Relaxed structures: AuAg9In2

In AuAg9In2 at 6 GPa, every Ag atom was replaced by Cu or Pd. Each began in the structure of AuAg9In2, and the atoms and the lattice relaxed at 6 GPa within its symmetry.

AuCu9In2 (Cmmm), at 6 GPa, relaxed in r2SCAN (VASP):
{"group": "Cmmm", "cell": {"a": 5.245, "b": 15.888, "c": 3.77}, "sites": [["Au", "2a", 0, 0, 0], ["Cu", "2b", 0, 0.5, 0], ["Cu", "4f", 0.25, 0.25, 0.5], ["Cu", "4i", 0, 0.1656, 0], ["Cu", "8q", 0.2468, 0.0823, 0.5], ["In", "4i", 0, 0.3345, 0]]}

AuCu9In2 (Cmmm), at 6 GPa, relaxed in PBE (VASP):
{"group": "Cmmm", "cell": {"a": 5.3, "b": 16.058, "c": 3.816}, "sites": [["Au", "2a", 0, 0, 0], ["Cu", "2b", 0, 0.5, 0], ["Cu", "4f", 0.25, 0.25, 0.5], ["Cu", "4i", 0, 0.1656, 0], ["Cu", "8q", 0.2464, 0.0822, 0.5], ["In", "4i", 0, 0.3346, 0]]}

AuPd9In2 (Cmmm), at 6 GPa, relaxed in r2SCAN (VASP):
{"group": "Cmmm", "cell": {"a": 5.583, "b": 16.729, "c": 3.95}, "sites": [["Au", "2a", 0, 0, 0], ["In", "4i", 0, 0.3341, 0], ["Pd", "2b", 0, 0.5, 0], ["Pd", "4f", 0.25, 0.25, 0.5], ["Pd", "4i", 0, 0.1669, 0], ["Pd", "8q", 0.2497, 0.4166, 0.5]]}
